Ti4Au4AlIn3 (Imm2)

Ti4Au4AlIn3 was built from TiAuAl (P63/mmc) by replacing 75% of the Al by In in an ordered pattern.

Method
We optimised the atoms and lattice with plane-wave r2SCAN, keeping the symmetry. For comparison we relaxed it with the hybrid HSE06, PBEsol and the machine-learned potential SevenNet-0.

Computing times, on virtual CPUs of a shared AMD EPYC server
Method | k-points | One run
r2SCAN | 7×7×7 | 3.2 min on 1 CPU
PBEsol | 7×7×7 | 2 min on 1 CPU
HSE06 | 7×7×7 | 89 s on 16 CPUs
SevenNet-0 | n/a | under 1 s on 1 CPU
One run is the wall time to compute the 12-atom cell from scratch, at fixed geometry with those k-points, plus any analysis of its bands, orbitals and charges, which differs between methods.

HSE06 tends to make a metal's bands too wide and its moments too large, so a GGA is often nearer to measurement. The density of states is a broadened average over interpolated bands, and can be 20% or more from the value at the Fermi level itself. A review of the runs doubts the density of states, as the average over energy may be far from the value at the Fermi level itself, and can even change the other way.

Structure
{"space_group": "Imm2 (No. 44)", "abc_angstrom": [4.592, 11.72, 7.985], "angles": [90, 90, 90], "sites": [["In", "4d", 0, 0.2534, 0.3323], ["Al", "2b", 0.5, 0, 0.1719], ["In", "2a", 0, 0, 0.6638], ["Ti", "4d", 0, 0.1214, 0.0042], ["Ti", "4d", 0, 0.3768, 0.9947], ["Au", "2a", 0, 0, 0.3217], ["Au", "2b", 0, 0.5, 0.3493], ["Au", "4d", 0, 0.2605, 0.6655]]}

Properties
Property | r2SCAN | HSE06 | PBEsol | SevenNet-0
Formation energy (eV/atom) | −0.366 | −0.332 | −0.357 | −0.368
Volume per atom (Å³) | 17.91 | 17.87 | 17.53 | 18.01
Bulk modulus (GPa) | 129 | n/a | 132 | 126
Density of states within 0.4 eV of E_F (states/eV per atom) | 0.81 | 0.52 | 0.90 | n/a
Shear modulus (GPa) | 49 | n/a | 51 | 24
Debye temperature from elasticity (K) | 276 | n/a | 281 | 194

It has no band gap in r2SCAN, and the states at the Fermi level are mainly Ti d. It has none in HSE06 either.

Stability
At 0 K, PBEsol finds no imaginary vibration at the zone centre. Its r2SCAN energy of mixing from TiAuAl and TiAuIn in the P63/mmc structure is +6 meV/atom.